Relaxed structures: Al7GaP4As4

One point defect at a time was put into Al7GaP4As4: As-on-P antisite (next to 4 Al); P vacancy (next to 3 Al and 1 Ga). The perfect cell has 32 atoms. Its lattice was held, and the atoms relaxed.

A neutral As-on-P antisite (next to 4 Al) in Al7GaP4As4 (Pmm2), 32-atom cell, relaxed in PBE (VASP):
32
Lattice="0 -7.9483 5.6134 0 7.9483 5.6134 -7.9492 0 5.6134" pbc="T T T"
P -1.967 0 2.804
Al -0.004 -3.976 4.151
Al -3.918 0 4.189
Al -0.004 3.976 4.151
As -0.007 -5.95 5.623
As -3.968 -1.987 5.628
As -0.01 -1.995 5.602
As -3.968 1.987 5.628
As -0.01 1.995 5.602
As -0.007 5.95 5.623
Al -1.988 -5.956 7.074
Al -5.964 -1.979 7.068
Al -1.984 -1.992 7.074
Al -5.964 1.979 7.068
Al -1.984 1.992 7.074
Al -1.988 5.956 7.074
P -5.965 -3.955 8.417
P -1.983 -3.974 8.415
P -5.963 0 8.419
P -2.005 0 8.418
P -5.965 3.955 8.417
P -1.983 3.974 8.415
Ga -3.969 -3.975 9.774
Al -7.94 0 9.773
Al -3.984 0 9.766
Al -0.056 0 9.81
Ga -3.969 3.975 9.774
As -3.967 -1.984 11.223
As -3.967 1.984 11.223
Al -5.965 -2.044 12.645
Al -5.965 2.044 12.645
As -5.963 0 14.032

A neutral P vacancy (next to 3 Al and 1 Ga) in Al7GaP4As4 (Pmm2), 32-atom cell, spin-polarized, relaxed in PBE (VASP):
31
Lattice="0 -7.9483 5.6134 0 7.9483 5.6134 -7.9492 0 5.6134" pbc="T T T"
P -1.986 -0.003 2.817
Al -3.981 0.007 4.198
As -3.985 -2.028 5.563
As -4.003 2.01 5.695
Al -5.949 -1.987 7.037
Al -2.017 -5.953 7.063
Al -2.017 -1.996 7.063
Al -1.947 2.009 7.062
Al -1.947 5.939 7.062
Al -5.985 2.066 7.205
P -5.959 -3.974 8.415
P -2.025 -3.974 8.412
P -5.959 0 8.443
P -1.986 0.003 8.431
P -1.923 3.974 8.411
Ga -4.108 3.974 9.521
Al -7.882 3.974 9.571
Al -7.926 -3.974 9.791
Ga -3.992 -3.974 9.808
Al -7.939 -0.011 9.796
Al -3.981 -0.007 9.811
As -7.919 2.032 11.16
As -3.985 2.028 11.176
As -7.919 5.917 11.16
As -7.931 -5.937 11.284
As -7.931 -2.011 11.284
As -4.003 -2.01 11.308
Al -5.949 1.987 12.65
Al -5.985 -2.066 12.818
P -5.959 0 14.056
Al -7.939 0.011 15.41
